Relaxed structures: W2TiMoS8

In W2TiMoS8, every Ti atom was replaced by Zr, Sn or Hf. Each began in the structure of W2TiMoS8, and the atoms and the lattice relaxed within its symmetry.

W2ZrMoS8 (P3m1), relaxed in rVV10:
{"group": "P3m1", "cell": {"a": 3.305, "c": 24.792}, "sites": [["Mo", "1c", "2/3", "1/3", 0.123], ["S", "1a", 0, 0, 0.0606], ["S", "1a", 0, 0, 0.1855], ["S", "1a", 0, 0, 0.5644], ["S", "1a", 0, 0, 0.6897], ["S", "1c", "2/3", "1/3", 0.3074], ["S", "1c", "2/3", "1/3", 0.442], ["S", "1c", "2/3", "1/3", 0.8126], ["S", "1c", "2/3", "1/3", 0.9379], ["W", "1a", 0, 0, 0.8752], ["W", "1c", "2/3", "1/3", 0.6271], ["Zr", "1a", 0, 0, 0.3747]]}

W2SnMoS8 (P3m1), relaxed in r2SCAN+rVV10:
{"group": "P3m1", "cell": {"a": 3.272, "c": 24.764}, "sites": [["Mo", "1c", "2/3", "1/3", 0.1238], ["S", "1a", 0, 0, 0.0622], ["S", "1a", 0, 0, 0.1854], ["S", "1a", 0, 0, 0.5646], ["S", "1a", 0, 0, 0.6881], ["S", "1c", "2/3", "1/3", 0.308], ["S", "1c", "2/3", "1/3", 0.4411], ["S", "1c", "2/3", "1/3", 0.8136], ["S", "1c", "2/3", "1/3", 0.9371], ["Sn", "1a", 0, 0, 0.3745], ["W", "1a", 0, 0, 0.8753], ["W", "1c", "2/3", "1/3", 0.6263]]}

W2SnMoS8 (P3m1), relaxed in rVV10:
{"group": "P3m1", "cell": {"a": 3.321, "c": 24.683}, "sites": [["Mo", "1c", "2/3", "1/3", 0.1238], ["S", "1a", 0, 0, 0.0613], ["S", "1a", 0, 0, 0.1864], ["S", "1a", 0, 0, 0.5635], ["S", "1a", 0, 0, 0.6891], ["S", "1c", "2/3", "1/3", 0.3064], ["S", "1c", "2/3", "1/3", 0.4426], ["S", "1c", "2/3", "1/3", 0.8126], ["S", "1c", "2/3", "1/3", 0.9381], ["Sn", "1a", 0, 0, 0.3745], ["W", "1a", 0, 0, 0.8753], ["W", "1c", "2/3", "1/3", 0.6263]]}

W2HfMoS8 (P3m1), relaxed in r2SCAN+rVV10:
{"group": "P3m1", "cell": {"a": 3.255, "c": 24.83}, "sites": [["Hf", "1a", 0, 0, 0.3747], ["Mo", "1c", "2/3", "1/3", 0.1231], ["S", "1a", 0, 0, 0.0615], ["S", "1a", 0, 0, 0.1847], ["S", "1a", 0, 0, 0.5651], ["S", "1a", 0, 0, 0.6887], ["S", "1c", "2/3", "1/3", 0.3092], ["S", "1c", "2/3", "1/3", 0.4403], ["S", "1c", "2/3", "1/3", 0.8135], ["S", "1c", "2/3", "1/3", 0.937], ["W", "1a", 0, 0, 0.8752], ["W", "1c", "2/3", "1/3", 0.6269]]}

W2HfMoS8 (P3m1), relaxed in rVV10:
{"group": "P3m1", "cell": {"a": 3.299, "c": 24.784}, "sites": [["Hf", "1a", 0, 0, 0.3747], ["Mo", "1c", "2/3", "1/3", 0.1232], ["S", "1a", 0, 0, 0.0607], ["S", "1a", 0, 0, 0.1858], ["S", "1a", 0, 0, 0.564], ["S", "1a", 0, 0, 0.6895], ["S", "1c", "2/3", "1/3", 0.3083], ["S", "1c", "2/3", "1/3", 0.4412], ["S", "1c", "2/3", "1/3", 0.8125], ["S", "1c", "2/3", "1/3", 0.938], ["W", "1a", 0, 0, 0.8752], ["W", "1c", "2/3", "1/3", 0.6268]]}

W2ZrMoS8 (P3m1), held on the lattice of W2TiMoS8, relaxed in r2SCAN+rVV10:
{"group": "P3m1", "cell": {"a": 3.206, "c": 24.738}, "sites": [["Mo", "1c", "2/3", "1/3", 0.1229], ["S", "1a", 0, 0, 0.0605], ["S", "1a", 0, 0, 0.1853], ["S", "1a", 0, 0, 0.5646], ["S", "1a", 0, 0, 0.6897], ["S", "1c", "2/3", "1/3", 0.3073], ["S", "1c", "2/3", "1/3", 0.4422], ["S", "1c", "2/3", "1/3", 0.8126], ["S", "1c", "2/3", "1/3", 0.9378], ["W", "1a", 0, 0, 0.8752], ["W", "1c", "2/3", "1/3", 0.6272], ["Zr", "1a", 0, 0, 0.3747]]}

W2ZrMoS8 (P3m1), held on the lattice of W2TiMoS8, relaxed in rVV10:
{"group": "P3m1", "cell": {"a": 3.248, "c": 24.702}, "sites": [["Mo", "1c", "2/3", "1/3", 0.123], ["S", "1a", 0, 0, 0.0597], ["S", "1a", 0, 0, 0.1863], ["S", "1a", 0, 0, 0.5635], ["S", "1a", 0, 0, 0.6906], ["S", "1c", "2/3", "1/3", 0.3065], ["S", "1c", "2/3", "1/3", 0.4429], ["S", "1c", "2/3", "1/3", 0.8117], ["S", "1c", "2/3", "1/3", 0.9388], ["W", "1a", 0, 0, 0.8753], ["W", "1c", "2/3", "1/3", 0.627], ["Zr", "1a", 0, 0, 0.3747]]}
